Relaxed structures: MnIrCoGe

Hydrostatic pressure was applied to MnIrCoGe. The atoms and the lattice relaxed at each pressure.

MnIrCoGe (F-43m), at 3 GPa, spin-polarized, relaxed in r2SCAN (our DFT code):
{"group": "F-43m", "cell": {"a": 5.897}, "sites": [["Co", "4c", 0.25, 0.25, 0.25], ["Ge", "4b", 0, 0, 0.5], ["Ir", "4d", 0.25, 0.25, 0.75], ["Mn", "4a", 0, 0, 0]]}

MnIrCoGe (F-43m), at 3 GPa, spin-polarized, relaxed in PBEsol (our DFT code):
{"group": "F-43m", "cell": {"a": 5.857}, "sites": [["Co", "4c", 0.25, 0.25, 0.25], ["Ge", "4b", 0, 0, 0.5], ["Ir", "4d", 0.25, 0.25, 0.75], ["Mn", "4a", 0, 0, 0]]}

MnIrCoGe (F-43m), at 3 GPa, spin-polarized, relaxed in LDA (VASP):
{"group": "F-43m", "cell": {"a": 5.825}, "sites": [["Co", "4c", 0.25, 0.25, 0.25], ["Ge", "4b", 0, 0, 0.5], ["Ir", "4d", 0.25, 0.25, 0.75], ["Mn", "4a", 0, 0, 0]]}

MnIrCoGe (F-43m), at 3 GPa, spin-polarized, relaxed in r2SCAN-L (VASP):
{"group": "F-43m", "cell": {"a": 5.92}, "sites": [["Co", "4c", 0.25, 0.25, 0.25], ["Ge", "4b", 0, 0, 0.5], ["Ir", "4d", 0.25, 0.25, 0.75], ["Mn", "4a", 0, 0, 0]]}

MnIrCoGe (F-43m), at 3 GPa, spin-polarized, relaxed in HSE06 (our DFT code):
{"group": "F-43m", "cell": {"a": 5.933}, "sites": [["Co", "4c", 0.25, 0.25, 0.25], ["Ge", "4b", 0, 0, 0.5], ["Ir", "4d", 0.25, 0.25, 0.75], ["Mn", "4a", 0, 0, 0]]}

MnIrCoGe (F-43m), at 6 GPa, spin-polarized, relaxed in r2SCAN (our DFT code):
{"group": "F-43m", "cell": {"a": 5.872}, "sites": [["Co", "4c", 0.25, 0.25, 0.25], ["Ge", "4b", 0, 0, 0.5], ["Ir", "4d", 0.25, 0.25, 0.75], ["Mn", "4a", 0, 0, 0]]}

MnIrCoGe (F-43m), at 6 GPa, spin-polarized, relaxed in PBEsol (our DFT code):
{"group": "F-43m", "cell": {"a": 5.834}, "sites": [["Co", "4c", 0.25, 0.25, 0.25], ["Ge", "4b", 0, 0, 0.5], ["Ir", "4d", 0.25, 0.25, 0.75], ["Mn", "4a", 0, 0, 0]]}

MnIrCoGe (F-43m), at 6 GPa, spin-polarized, relaxed in LDA (VASP):
{"group": "F-43m", "cell": {"a": 5.804}, "sites": [["Co", "4c", 0.25, 0.25, 0.25], ["Ge", "4b", 0, 0, 0.5], ["Ir", "4d", 0.25, 0.25, 0.75], ["Mn", "4a", 0, 0, 0]]}

MnIrCoGe (F-43m), at 6 GPa, spin-polarized, relaxed in r2SCAN-L (VASP):
{"group": "F-43m", "cell": {"a": 5.895}, "sites": [["Co", "4c", 0.25, 0.25, 0.25], ["Ge", "4b", 0, 0, 0.5], ["Ir", "4d", 0.25, 0.25, 0.75], ["Mn", "4a", 0, 0, 0]]}

MnIrCoGe (F-43m), at 6 GPa, spin-polarized, relaxed in HSE06 (our DFT code):
{"group": "F-43m", "cell": {"a": 5.904}, "sites": [["Co", "4c", 0.25, 0.25, 0.25], ["Ge", "4b", 0, 0, 0.5], ["Ir", "4d", 0.25, 0.25, 0.75], ["Mn", "4a", 0, 0, 0]]}

MnIrCoGe (F-43m), at 9 GPa, spin-polarized, relaxed in r2SCAN (our DFT code):
{"group": "F-43m", "cell": {"a": 5.849}, "sites": [["Co", "4c", 0.25, 0.25, 0.25], ["Ge", "4b", 0, 0, 0.5], ["Ir", "4d", 0.25, 0.25, 0.75], ["Mn", "4a", 0, 0, 0]]}

MnIrCoGe (F-43m), at 9 GPa, spin-polarized, relaxed in PBEsol (our DFT code):
{"group": "F-43m", "cell": {"a": 5.812}, "sites": [["Co", "4c", 0.25, 0.25, 0.25], ["Ge", "4b", 0, 0, 0.5], ["Ir", "4d", 0.25, 0.25, 0.75], ["Mn", "4a", 0, 0, 0]]}

MnIrCoGe (F-43m), at 9 GPa, spin-polarized, relaxed in LDA (VASP):
{"group": "F-43m", "cell": {"a": 5.784}, "sites": [["Co", "4c", 0.25, 0.25, 0.25], ["Ge", "4b", 0, 0, 0.5], ["Ir", "4d", 0.25, 0.25, 0.75], ["Mn", "4a", 0, 0, 0]]}

MnIrCoGe (F-43m), at 9 GPa, spin-polarized, relaxed in r2SCAN-L (VASP):
{"group": "F-43m", "cell": {"a": 5.871}, "sites": [["Co", "4c", 0.25, 0.25, 0.25], ["Ge", "4b", 0, 0, 0.5], ["Ir", "4d", 0.25, 0.25, 0.75], ["Mn", "4a", 0, 0, 0]]}

MnIrCoGe (F-43m), at 9 GPa, spin-polarized, relaxed in HSE06 (our DFT code):
{"group": "F-43m", "cell": {"a": 5.878}, "sites": [["Co", "4c", 0.25, 0.25, 0.25], ["Ge", "4b", 0, 0, 0.5], ["Ir", "4d", 0.25, 0.25, 0.75], ["Mn", "4a", 0, 0, 0]]}

MnIrCoGe (F-43m), at 12 GPa, spin-polarized, relaxed in r2SCAN (our DFT code):
{"group": "F-43m", "cell": {"a": 5.827}, "sites": [["Co", "4c", 0.25, 0.25, 0.25], ["Ge", "4b", 0, 0, 0.5], ["Ir", "4d", 0.25, 0.25, 0.75], ["Mn", "4a", 0, 0, 0]]}

MnIrCoGe (F-43m), at 12 GPa, spin-polarized, relaxed in PBEsol (our DFT code):
{"group": "F-43m", "cell": {"a": 5.792}, "sites": [["Co", "4c", 0.25, 0.25, 0.25], ["Ge", "4b", 0, 0, 0.5], ["Ir", "4d", 0.25, 0.25, 0.75], ["Mn", "4a", 0, 0, 0]]}

MnIrCoGe (F-43m), at 12 GPa, spin-polarized, relaxed in LDA (VASP):
{"group": "F-43m", "cell": {"a": 5.765}, "sites": [["Co", "4c", 0.25, 0.25, 0.25], ["Ge", "4b", 0, 0, 0.5], ["Ir", "4d", 0.25, 0.25, 0.75], ["Mn", "4a", 0, 0, 0]]}

MnIrCoGe (F-43m), at 12 GPa, spin-polarized, relaxed in r2SCAN-L (VASP):
{"group": "F-43m", "cell": {"a": 5.848}, "sites": [["Co", "4c", 0.25, 0.25, 0.25], ["Ge", "4b", 0, 0, 0.5], ["Ir", "4d", 0.25, 0.25, 0.75], ["Mn", "4a", 0, 0, 0]]}

MnIrCoGe (F-43m), at 12 GPa, spin-polarized, relaxed in HSE06 (our DFT code):
{"group": "F-43m", "cell": {"a": 5.853}, "sites": [["Co", "4c", 0.25, 0.25, 0.25], ["Ge", "4b", 0, 0, 0.5], ["Ir", "4d", 0.25, 0.25, 0.75], ["Mn", "4a", 0, 0, 0]]}
